Relaxed structures: Pt3NiAl4

A uniaxial stress strained Pt3NiAl4 along [1-100]. Positive strain is tensile. Indices refer to the conventional cell of the ordered crystal (R3). On the cubic axes of the simpler crystal in which Ni and Pt aren't told apart, [1-100] is of the type <211>. The atoms and the rest of the lattice relaxed, so that the only stress is the imposed one.

Pt3NiAl4 (R3), -1% uniaxial strain along [1-100], relaxed in PBEsol (VASP):
8
Lattice="1.9431 3.415 2.7789 -3.8921 0.0005 2.7824 1.9435 -3.4147 2.7783" pbc="T T T"
Ni 0 -0.009 2.915
Al 0.606 -2.335 3.756
Al -2.299 0.634 3.758
Al 1.683 1.692 3.752
Pt -1.756 -1.678 4.586
Pt 2.313 -0.693 4.58
Pt -0.565 2.385 4.59
Al -0.005 0.007 5.422

Pt3NiAl4 (R3), +1% uniaxial strain along [1-100], relaxed in PBEsol (VASP):
8
Lattice="1.9857 3.3919 2.7639 -3.9675 0.0004 2.7607 1.986 -3.3918 2.7635" pbc="T T T"
Ni -0.001 0.008 2.898
Al 0.616 -2.313 3.732
Al -2.338 0.632 3.732
Al 1.73 1.691 3.737
Pt -1.785 -1.671 4.553
Pt 2.357 -0.698 4.558
Pt -0.566 2.358 4.55
Al 0.003 -0.006 5.391

Pt3NiAl4 (R3), +2% uniaxial strain along [1-100], relaxed in PBEsol (VASP):
8
Lattice="2.0058 3.3813 2.757 -4.0058 0.0014 2.7511 2.0071 -3.3809 2.7554" pbc="T T T"
Ni -0.002 0.016 2.89
Al 0.621 -2.302 3.718
Al -2.357 0.632 3.721
Al 1.752 1.691 3.729
Pt -1.8 -1.667 4.538
Pt 2.376 -0.699 4.546
Pt -0.567 2.347 4.533
Al 0.006 -0.011 5.378

Pt3NiAl4 (R3), +2% uniaxial strain along [1-100], other dimensions held, relaxed in PBEsol (VASP):
8
Lattice="2.0041 3.4031 2.7711 -4.0082 0 2.7711 2.0041 -3.4031 2.7711" pbc="T T T"
Ni -0.003 0.012 2.911
Al 0.618 -2.319 3.74
Al -2.36 0.635 3.744
Al 1.747 1.698 3.747
Pt -1.806 -1.676 4.567
Pt 2.374 -0.704 4.571
Pt -0.569 2.364 4.561
Al 0.001 -0.009 5.413
